Computed properties of VMo3Te5S3 (Pm)

VMo3Te5S3 was built from MoTe2 (P21/m) by replacing 25% of the Mo by V in an ordered pattern, then replacing 37.5% of the Te by S in an ordered pattern.

How was it computed?
We optimised the atoms and lattice with plane-wave r2SCAN+D3(BJ) in our DFT code, keeping the symmetry. We then ran vdW-DF-cx (VASP) on the result. For comparison we relaxed it with rVV10 (our DFT code).

Computing times, on virtual CPUs of a shared Intel Xeon (Granite Rapids) server
Method | k-points | One run
r2SCAN+D3(BJ) (our DFT code) | 5×9×2 | 3 min on 2 CPUs
r2SCAN+D3(BJ) (VASP) | 5×9×2 | not given
rVV10 (our DFT code) | 5×9×2 | 1.9 min on 2 CPUs
vdW-DF-cx (VASP) | 5×9×2 | not given
r2SCAN+rVV10+SOC (our DFT code) | 5×9×2 | 11 min on 4 CPUs
One run is the wall time to compute the 12-atom cell from scratch, at fixed geometry with those k-points, plus any analysis of its bands, orbitals and charges, which differs between methods.

The formation energy's elemental references include the S8 molecule. The density of states is a broadened average over interpolated bands, and can be 20% or more from the value at the Fermi level itself.

Where are the atoms?
The crystal is monoclinic, Pm (No. 6), with a = 6.022 Å, b = 3.316 Å, c = 13.511 Å, β = 94.6°. Its sites are V 1a (0.157, 0, 0.0130); Mo 1b (0.755, 1/2, 0.0186), 1b (0.355, 1/2, 0.4838), 1a (0.737, 0, 0.4978); Te 1a (0.506, 0, 0.8888), 1b (0.009, 1/2, 0.8664), 1a (0.909, 0, 0.1665), 1a (0.441, 0, 0.3344), 1a (0.145, 0, 0.6153); S 1b (0.385, 1/2, 0.0920), 1b (0.645, 1/2, 0.6145), 1b (0.956, 1/2, 0.4089).

What is known of its stability?
Its r2SCAN+D3(BJ) energy of mixing from VMo3Te8 and VMo3S8 in the Pm structure is +11 meV/atom.

What does the calculation predict?
Formation energy (eV/atom): r2SCAN+D3(BJ) gives −0.519, rVV10 gives −0.420
Volume per atom (Å³): r2SCAN+D3(BJ) gives 22.41, rVV10 gives 23.32
Density of states within 0.4 eV of E_F (states/eV per atom): r2SCAN+D3(BJ) gives 0.40, rVV10 gives 0.49, vdW-DF-cx gives 0.46

It has no band gap in r2SCAN+D3(BJ), and the states at the Fermi level are mainly Mo d and V d.